Computed properties of Mg4SnPbO8 (F-43m)

Mg4SnPbO8 was built from Mg2PbO4 (Fd-3m; itself made from Mg2SnO4 by substitution) by replacing 50% of the Pb by Sn in an ordered pattern.

We optimised the atoms and lattice with plane-wave PBE in VASP, keeping the symmetry. We then ran the hybrid HSE06 (VASP) and r2SCAN (GPAW) on the result. For comparison we relaxed it with the machine-learned potential SevenNet-l3i5.

Computing times, on virtual CPUs of a shared server
Method | k-points | One run
PBE (VASP) | 5×5×5 | not given
r2SCAN (GPAW) | 5×5×5 | 14 min on 4 CPUs
HSE06 (VASP) | 3×3×3 | not given
SevenNet-l3i5 | n/a | under 1 s on 1 CPU
One run is the wall time to compute the 14-atom cell from scratch, at fixed geometry with those k-points, plus any analysis of its bands, orbitals and charges, which differs between methods.

Spin-orbit coupling is left out of the properties listed below, though the crystal holds Pb.

data_Mg4SnPbO8
_symmetry_space_group_name_H-M 'F-43m'
_symmetry_Int_Tables_number 216
_cell_length_a 8.753
_cell_length_b 8.753
_cell_length_c 8.753
_cell_angle_alpha 90
_cell_angle_beta 90
_cell_angle_gamma 90
loop_
_atom_site_label
_atom_site_fract_x
_atom_site_fract_y
_atom_site_fract_z
O1 0.1176 0.1176 0.6176
O2 0.1378 0.1378 0.1378
Mg1 0.1248 0.1248 0.3752
Sn1 0.25 0.25 0.75
Pb1 0 0 0

Mg has 6 O at 2.08 to 2.12 Å; Sn has 4 O at 2.01 Å; Pb has 4 O at 2.09 Å.

At 0 K, PBE finds no imaginary vibration at the zone centre. Its PBE energy of mixing from Mg2PbO4 and Mg2SnO4 in the Fd-3m structure is +4 meV/atom.

Property | Method and value
Band gap (eV) | PBE gives 0.95, HSE06 gives 2.41, r2SCAN gives 1.44
Formation energy (eV/atom) | PBE gives −2.100, SevenNet-l3i5 gives −2.058
Volume per atom (Å³) | PBE gives 11.98, SevenNet-l3i5 gives 12.04
Bulk modulus (GPa) | PBE gives 133, SevenNet-l3i5 gives 121
Harmonic-mean electron mass (m_e) | PBE gives 0.172
Shear modulus (GPa) | PBE gives 59, SevenNet-l3i5 gives 50

In PBE the gap is direct; the valence edge is mainly O p; the conduction edge is mainly O p and Pb s. In GPAW, PBE gives a band gap of 1.05 eV.